Relaxed structures: CuWO4

Biaxial strain was applied to CuWO4 in the (010) plane. Positive strain is tensile. The atoms and the rest of the lattice relaxed, so that the only stress is the imposed one.

CuWO4 (P2/c), +1% biaxial strain in the (010) plane, spin-polarized, not the ground state, relaxed in HSE06 (doubtful: two programs disagree under PBEsol):
{"group": "P2/c", "cell": {"a": 4.78, "b": 5.464, "c": 5.137, "beta": 95.88}, "sites": [["Cu", "2e", 0, 0.1663, 0.75], ["O", "4g", 0.2525, 0.1098, 0.3577], ["O", "4g", 0.2857, 0.3921, 0.9209], ["W", "2f", 0.5, 0.3162, 0.25]]}

CuWO4 (P2/c), +1% biaxial strain in the (010) plane, spin-polarized, not the ground state, relaxed in PBEsol (doubtful: two programs disagree under PBEsol):
{"group": "P2/c", "cell": {"a": 4.673, "b": 5.473, "c": 5.083, "beta": 93.81}, "sites": [["Cu", "2e", 0, 0.163, 0.75], ["O", "4g", 0.2455, 0.1096, 0.3737], ["O", "4g", 0.2814, 0.3906, 0.9228], ["W", "2f", 0.5, 0.3174, 0.25]]}

CuWO4 (P2/c), +1% biaxial strain in the (010) plane, spin-polarized, not the ground state, relaxed in r2SCAN (doubtful: two programs disagree under PBEsol):
{"group": "P2/c", "cell": {"a": 4.728, "b": 5.469, "c": 5.122, "beta": 95.17}, "sites": [["Cu", "2e", 0, 0.1647, 0.75], ["O", "4g", 0.2496, 0.1084, 0.3658], ["O", "4g", 0.2823, 0.3915, 0.922], ["W", "2f", 0.5, 0.3153, 0.25]]}

CuWO4 (P2/c), +2% biaxial strain in the (010) plane, spin-polarized, not the ground state, relaxed in HSE06 (doubtful: two programs disagree under PBEsol):
{"group": "P2/c", "cell": {"a": 4.827, "b": 5.423, "c": 5.188, "beta": 95.88}, "sites": [["Cu", "2e", 0, 0.1672, 0.75], ["O", "4g", 0.2528, 0.1091, 0.3528], ["O", "4g", 0.2877, 0.3915, 0.9215], ["W", "2f", 0.5, 0.3171, 0.25]]}

CuWO4 (P2/c), +2% biaxial strain in the (010) plane, spin-polarized, not the ground state, relaxed in PBEsol (doubtful: two programs disagree under PBEsol):
{"group": "P2/c", "cell": {"a": 4.719, "b": 5.426, "c": 5.133, "beta": 93.81}, "sites": [["Cu", "2e", 0, 0.1638, 0.75], ["O", "4g", 0.2459, 0.1085, 0.3685], ["O", "4g", 0.2836, 0.3897, 0.9234], ["W", "2f", 0.5, 0.318, 0.25]]}

CuWO4 (P2/c), +2% biaxial strain in the (010) plane, spin-polarized, not the ground state, relaxed in r2SCAN (doubtful: two programs disagree under PBEsol):
{"group": "P2/c", "cell": {"a": 4.775, "b": 5.427, "c": 5.172, "beta": 95.17}, "sites": [["Cu", "2e", 0, 0.1655, 0.75], ["O", "4g", 0.25, 0.1078, 0.3613], ["O", "4g", 0.2845, 0.3908, 0.9227], ["W", "2f", 0.5, 0.3161, 0.25]]}

CuWO4 (P2/c), +3% biaxial strain in the (010) plane, spin-polarized, not the ground state, relaxed in HSE06 (doubtful: two programs disagree under PBEsol):
{"group": "P2/c", "cell": {"a": 4.874, "b": 5.383, "c": 5.239, "beta": 95.88}, "sites": [["Cu", "2e", 0, 0.1681, 0.75], ["O", "4g", 0.2532, 0.1084, 0.3475], ["O", "4g", 0.2898, 0.391, 0.922], ["W", "2f", 0.5, 0.3182, 0.25]]}

CuWO4 (P2/c), +3% biaxial strain in the (010) plane, spin-polarized, not the ground state, relaxed in PBEsol (doubtful: two programs disagree under PBEsol):
{"group": "P2/c", "cell": {"a": 4.765, "b": 5.383, "c": 5.183, "beta": 93.81}, "sites": [["Cu", "2e", 0, 0.1645, 0.75], ["O", "4g", 0.2463, 0.1076, 0.3633], ["O", "4g", 0.2858, 0.389, 0.924], ["W", "2f", 0.5, 0.3189, 0.25]]}

CuWO4 (P2/c), +3% biaxial strain in the (010) plane, spin-polarized, not the ground state, relaxed in r2SCAN (doubtful: two programs disagree under PBEsol):
{"group": "P2/c", "cell": {"a": 4.822, "b": 5.387, "c": 5.223, "beta": 95.17}, "sites": [["Cu", "2e", 0, 0.1663, 0.75], ["O", "4g", 0.2504, 0.1071, 0.3564], ["O", "4g", 0.2866, 0.3902, 0.9233], ["W", "2f", 0.5, 0.3171, 0.25]]}

CuWO4 (P2/c), +3% biaxial strain in the (010) plane, other dimensions held, spin-polarized, not the ground state, relaxed in HSE06 (doubtful: two programs disagree under PBEsol):
{"group": "P2/c", "cell": {"a": 4.874, "b": 5.507, "c": 5.239, "beta": 95.88}, "sites": [["Cu", "2e", 0, 0.1657, 0.75], ["O", "4g", 0.2538, 0.1118, 0.347], ["O", "4g", 0.2907, 0.39, 0.9216], ["W", "2f", 0.5, 0.3185, 0.25]]}

CuWO4 (P2/c), +3% biaxial strain in the (010) plane, other dimensions held, spin-polarized, not the ground state, relaxed in PBEsol (doubtful: two programs disagree under PBEsol):
{"group": "P2/c", "cell": {"a": 4.765, "b": 5.523, "c": 5.183, "beta": 93.81}, "sites": [["Cu", "2e", 0, 0.1613, 0.75], ["O", "4g", 0.2472, 0.1114, 0.3627], ["O", "4g", 0.287, 0.3885, 0.9236], ["W", "2f", 0.5, 0.3195, 0.25]]}

CuWO4 (P2/c), +3% biaxial strain in the (010) plane, other dimensions held, spin-polarized, not the ground state, relaxed in r2SCAN (doubtful: two programs disagree under PBEsol):
{"group": "P2/c", "cell": {"a": 4.822, "b": 5.512, "c": 5.223, "beta": 95.17}, "sites": [["Cu", "2e", 0, 0.1637, 0.75], ["O", "4g", 0.2511, 0.1103, 0.3556], ["O", "4g", 0.2875, 0.3893, 0.9228], ["W", "2f", 0.5, 0.3174, 0.25]]}
